Relaxed structures: AgIn2Sn2

In AgIn2Sn2, every Ag atom was replaced by Pd or Au. Each began in the structure of AgIn2Sn2, and the atoms and the lattice relaxed within its symmetry.

AuIn2Sn2 (I4mm), relaxed in TPSS (VASP):
{"group": "I4mm", "cell": {"a": 3.338, "c": 21.928}, "sites": [["Au", "2a", 0, 0, 0.8014], ["In", "2a", 0, 0, 0.3849], ["In", "2a", 0, 0, 0.603], ["Sn", "2a", 0, 0, 0.2161], ["Sn", "2a", 0, 0, 0.9945]]}
